Relaxed structures: C7H4BrNS

Hydrostatic pressure was applied to C7H4BrNS. The atoms and the lattice relaxed at each pressure.

C7H4BrNS (P21), at 1.5 GPa, relaxed in HSE06+D3 (VASP):
{"group": "P2_1", "cell": {"a": 3.807, "b": 9.415, "c": 9.178, "beta": 96.28}, "sites": [["Br", "2a", 0.4895, 0.9865, 0.1408], ["C", "2a", 0.0169, 0.3787, 0.266], ["C", "2a", 0.043, 0.6385, 0.2417], ["C", "2a", 0.1305, 0.5144, 0.3243], ["C", "2a", 0.1341, 0.2725, 0.3644], ["C", "2a", 0.1447, 0.126, 0.8925], ["C", "2a", 0.1787, 0.8686, 0.8738], ["C", "2a", 0.2499, 0.9912, 0.9497], ["H", "2a", 0.0953, 0.1593, 0.3569], ["H", "2a", 0.1264, 0.7415, 0.2839], ["H", "2a", 0.2135, 0.22, 0.9567], ["H", "2a", 0.2628, 0.7662, 0.9175], ["N", "2a", 0.3184, 0.5116, 0.4564], ["S", "2a", 0.3599, 0.3488, 0.5089]]}

C7H4BrNS (P21), at 1.5 GPa, relaxed in rVV10 (our DFT code):
{"group": "P2_1", "cell": {"a": 3.747, "b": 9.355, "c": 9.1, "beta": 95.6}, "sites": [["Br", "2a", 0.4963, 0.4866, 0.8512], ["C", "2a", 0.0153, 0.3775, 0.2648], ["C", "2a", 0.039, 0.6411, 0.2407], ["C", "2a", 0.1308, 0.5156, 0.3238], ["C", "2a", 0.1359, 0.269, 0.3626], ["C", "2a", 0.1542, 0.1285, 0.8951], ["C", "2a", 0.1851, 0.8674, 0.876], ["C", "2a", 0.259, 0.9921, 0.9525], ["H", "2a", 0.0956, 0.1545, 0.3544], ["H", "2a", 0.1221, 0.7457, 0.283], ["H", "2a", 0.2258, 0.2239, 0.9593], ["H", "2a", 0.2689, 0.7635, 0.9198], ["N", "2a", 0.3254, 0.5137, 0.4572], ["S", "2a", 0.371, 0.3448, 0.5106]]}

C7H4BrNS (P21), at 1.5 GPa, relaxed in r2SCAN+D3(BJ) (our DFT code):
{"group": "P2_1", "cell": {"a": 3.731, "b": 9.358, "c": 9.115, "beta": 95.93}, "sites": [["Br", "2a", 0.4985, 0.4861, 0.8548], ["C", "2a", 0.014, 0.3781, 0.2648], ["C", "2a", 0.0392, 0.6399, 0.2407], ["C", "2a", 0.1297, 0.5152, 0.3234], ["C", "2a", 0.1345, 0.2707, 0.363], ["C", "2a", 0.1529, 0.1273, 0.8947], ["C", "2a", 0.1855, 0.8677, 0.8754], ["C", "2a", 0.2584, 0.9916, 0.9516], ["H", "2a", 0.0944, 0.1569, 0.3553], ["H", "2a", 0.1231, 0.7436, 0.2828], ["H", "2a", 0.2233, 0.2217, 0.9591], ["H", "2a", 0.2698, 0.7647, 0.9194], ["N", "2a", 0.3223, 0.5131, 0.4564], ["S", "2a", 0.3658, 0.3471, 0.5095]]}

C7H4BrNS (P21), at 3 GPa, relaxed in HSE06+D3 (VASP):
{"group": "P2_1", "cell": {"a": 3.684, "b": 9.252, "c": 9.005, "beta": 95.52}, "sites": [["Br", "2a", 0.4956, 0.9879, 0.1479], ["C", "2a", 0.0098, 0.3774, 0.2657], ["C", "2a", 0.0448, 0.6411, 0.2406], ["C", "2a", 0.1258, 0.269, 0.3655], ["C", "2a", 0.13, 0.5149, 0.3246], ["C", "2a", 0.1463, 0.1289, 0.8956], ["C", "2a", 0.1894, 0.8677, 0.8759], ["C", "2a", 0.257, 0.9923, 0.9535], ["H", "2a", 0.082, 0.1541, 0.3584], ["H", "2a", 0.1334, 0.7455, 0.2826], ["H", "2a", 0.212, 0.2247, 0.9608], ["H", "2a", 0.2778, 0.7638, 0.9198], ["N", "2a", 0.3214, 0.5113, 0.4586], ["S", "2a", 0.3581, 0.3454, 0.5117]]}

C7H4BrNS (P21), at 3 GPa, relaxed in rVV10 (our DFT code):
{"group": "P2_1", "cell": {"a": 3.655, "b": 9.205, "c": 8.971, "beta": 95.0}, "sites": [["Br", "2a", 0.4906, 0.4883, 0.8462], ["C", "2a", 0.0098, 0.3763, 0.2644], ["C", "2a", 0.0398, 0.6435, 0.2399], ["C", "2a", 0.1295, 0.2656, 0.3631], ["C", "2a", 0.13, 0.516, 0.324], ["C", "2a", 0.1563, 0.1311, 0.8972], ["C", "2a", 0.1934, 0.8665, 0.8777], ["C", "2a", 0.2648, 0.9931, 0.9553], ["H", "2a", 0.0848, 0.1496, 0.3552], ["H", "2a", 0.1269, 0.7495, 0.282], ["H", "2a", 0.2256, 0.2282, 0.962], ["H", "2a", 0.2797, 0.7611, 0.9217], ["N", "2a", 0.3277, 0.5133, 0.4587], ["S", "2a", 0.37, 0.3416, 0.5123]]}

C7H4BrNS (P21), at 3 GPa, relaxed in r2SCAN+D3(BJ) (our DFT code):
{"group": "P2_1", "cell": {"a": 3.635, "b": 9.192, "c": 8.965, "beta": 95.19}, "sites": [["Br", "2a", 0.4938, 0.4876, 0.8491], ["C", "2a", 0.0082, 0.3767, 0.2644], ["C", "2a", 0.0409, 0.6426, 0.2398], ["C", "2a", 0.1279, 0.267, 0.3636], ["C", "2a", 0.1289, 0.5158, 0.3237], ["C", "2a", 0.1539, 0.1302, 0.8972], ["C", "2a", 0.1938, 0.8667, 0.8773], ["C", "2a", 0.2638, 0.9928, 0.9547], ["H", "2a", 0.0835, 0.1514, 0.3562], ["H", "2a", 0.129, 0.7479, 0.2817], ["H", "2a", 0.2212, 0.2266, 0.9624], ["H", "2a", 0.2807, 0.7621, 0.9213], ["N", "2a", 0.3247, 0.5128, 0.4582], ["S", "2a", 0.3648, 0.3436, 0.5115]]}

C7H4BrNS (P21), at 4.5 GPa, relaxed in HSE06+D3 (VASP):
{"group": "P2_1", "cell": {"a": 3.602, "b": 9.129, "c": 8.876, "beta": 94.95}, "sites": [["Br", "2a", 0.4977, 0.489, 0.8472], ["C", "2a", 0.0058, 0.3764, 0.2654], ["C", "2a", 0.0458, 0.6431, 0.2397], ["C", "2a", 0.1223, 0.2662, 0.366], ["C", "2a", 0.1303, 0.5153, 0.3248], ["C", "2a", 0.1489, 0.131, 0.8977], ["C", "2a", 0.1975, 0.8669, 0.8774], ["C", "2a", 0.2628, 0.9931, 0.9561], ["H", "2a", 0.0748, 0.1501, 0.3592], ["H", "2a", 0.1382, 0.7488, 0.2814], ["H", "2a", 0.213, 0.2281, 0.9636], ["H", "2a", 0.2883, 0.7618, 0.9212], ["N", "2a", 0.3255, 0.5111, 0.4601], ["S", "2a", 0.3596, 0.343, 0.5135]]}

C7H4BrNS (P21), at 4.5 GPa, relaxed in rVV10 (our DFT code):
{"group": "P2_1", "cell": {"a": 3.59, "b": 9.095, "c": 8.864, "beta": 94.45}, "sites": [["Br", "2a", 0.4866, 0.4894, 0.8426], ["C", "2a", 0.0066, 0.3754, 0.2642], ["C", "2a", 0.0414, 0.6453, 0.2394], ["C", "2a", 0.1257, 0.2632, 0.3636], ["C", "2a", 0.1306, 0.5163, 0.3241], ["C", "2a", 0.1572, 0.133, 0.8988], ["C", "2a", 0.1989, 0.8658, 0.8788], ["C", "2a", 0.2688, 0.9938, 0.9573], ["H", "2a", 0.0771, 0.1461, 0.3562], ["H", "2a", 0.1315, 0.7524, 0.281], ["H", "2a", 0.225, 0.2313, 0.964], ["H", "2a", 0.287, 0.7593, 0.9227], ["N", "2a", 0.3308, 0.5131, 0.4599], ["S", "2a", 0.3703, 0.3393, 0.5137]]}

C7H4BrNS (P21), at 4.5 GPa, relaxed in r2SCAN+D3(BJ) (our DFT code):
{"group": "P2_1", "cell": {"a": 3.566, "b": 9.071, "c": 8.856, "beta": 94.65}, "sites": [["Br", "2a", 0.4896, 0.4886, 0.845], ["C", "2a", 0.0046, 0.3757, 0.2644], ["C", "2a", 0.0426, 0.6446, 0.2391], ["C", "2a", 0.1235, 0.2643, 0.3643], ["C", "2a", 0.1296, 0.5162, 0.3239], ["C", "2a", 0.1545, 0.1323, 0.8989], ["C", "2a", 0.2, 0.866, 0.8782], ["C", "2a", 0.268, 0.9935, 0.9568], ["H", "2a", 0.0751, 0.1475, 0.3574], ["H", "2a", 0.1342, 0.7512, 0.2805], ["H", "2a", 0.2197, 0.23, 0.9646], ["H", "2a", 0.2894, 0.7601, 0.9222], ["N", "2a", 0.3281, 0.5127, 0.4595], ["S", "2a", 0.3654, 0.3411, 0.5131]]}
